Relaxed structures: MnFe2Si

In MnFe2Si, one Si atom in 8 was replaced by Li or Co. All runs used one cell of 32 atoms, in which the atoms and the lattice relaxed.

Li substituting for Si in MnFe2Si (Fm-3m), 1 in 8, spin-polarized, relaxed in PBEsol (Quantum ESPRESSO):
{"group": "Fm-3m", "cell": {"a": 11.028}, "sites": [["Fe", "32f", 0.1245, 0.1245, 0.1245], ["Fe", "32f", 0.1273, 0.1273, 0.3727], ["Li", "4b", 0, 0, 0.5], ["Mn", "8c", 0.25, 0.25, 0.25], ["Mn", "24e", 0, 0, 0.253], ["Si", "4a", 0, 0, 0], ["Si", "24d", 0, 0.25, 0.25]]}

Co substituting for Si in MnFe2Si (Fm-3m), 1 in 8, spin-polarized, relaxed in PBEsol (Quantum ESPRESSO):
{"group": "Fm-3m", "cell": {"a": 11.045}, "sites": [["Co", "4b", 0, 0, 0.5], ["Fe", "32f", 0.1239, 0.1239, 0.1239], ["Fe", "32f", 0.126, 0.126, 0.374], ["Mn", "8c", 0.25, 0.25, 0.25], ["Mn", "24e", 0, 0, 0.2522], ["Si", "4a", 0, 0, 0], ["Si", "24d", 0, 0.25, 0.25]]}
